Ga3SbSe3Te3 (Cm)

Ga3SbSe3Te3 was built from Bi3SbSe3Te3 (Cm; itself made from Bi2Te3 by substitution) by replacing Bi by Ga.

How was it computed?
The geometry is from PBEsol (GPAW, 550 eV cutoff) under symmetry constraints.

Computing times, on virtual CPUs of a shared server
Method | k-points | One run
PBEsol (GPAW) | 8×5×8 | 6.7 min on 8 CPUs
r2SCAN (VASP) | 8×5×8 | not given
One run is the wall time to compute the 10-atom cell from scratch, at fixed geometry with those k-points, plus any analysis of its bands, orbitals and charges, which differs between methods.

An atom moved by 1.2 Å as the cell relaxed, so its bonds may not be those that it was built with. The cell's proportions changed by 27% as it relaxed. The density of states is a broadened average over interpolated bands, and can be 20% or more from the value at the Fermi level itself. The orbitals' densities at the program's own Fermi level add up to more than the PBEsol density of states. Two such values in three are over 10% too low, and some by half.

What does the calculation predict?
Property | PBEsol
Formation energy (eV/atom) | −0.283
Volume per atom (Å³) | 27.65
Density of states at E_F (states/eV per atom) | 0.06

It has no band gap in PBEsol, and the states at the Fermi level are mainly Se p and Te p. The machine-learned potential SevenNet-l3i5 has no result, as it relaxes the crystal to another structure.

Where are the atoms?
The crystal is monoclinic, Cm (No. 8), with a = 19.694 Å, b = 4.050 Å, c = 6.968 Å, β = 95.7°. Its sites are Se 2a (0.8271, 0, 0.443), 2a (0.6698, 0, 0.002), 2a (0.4846, 0, 0.656); Sb 2a (0.4026, 0, 0.290); Te 2a (0.9898, 0, 0.107), 2a (0.3259, 0, 0.899), 2a (0.1731, 0, 0.521); Ga 2a (0.1203, 0, 0.153), 2a (0.6066, 0, 0.668), 2a (0.9002, 0, 0.762).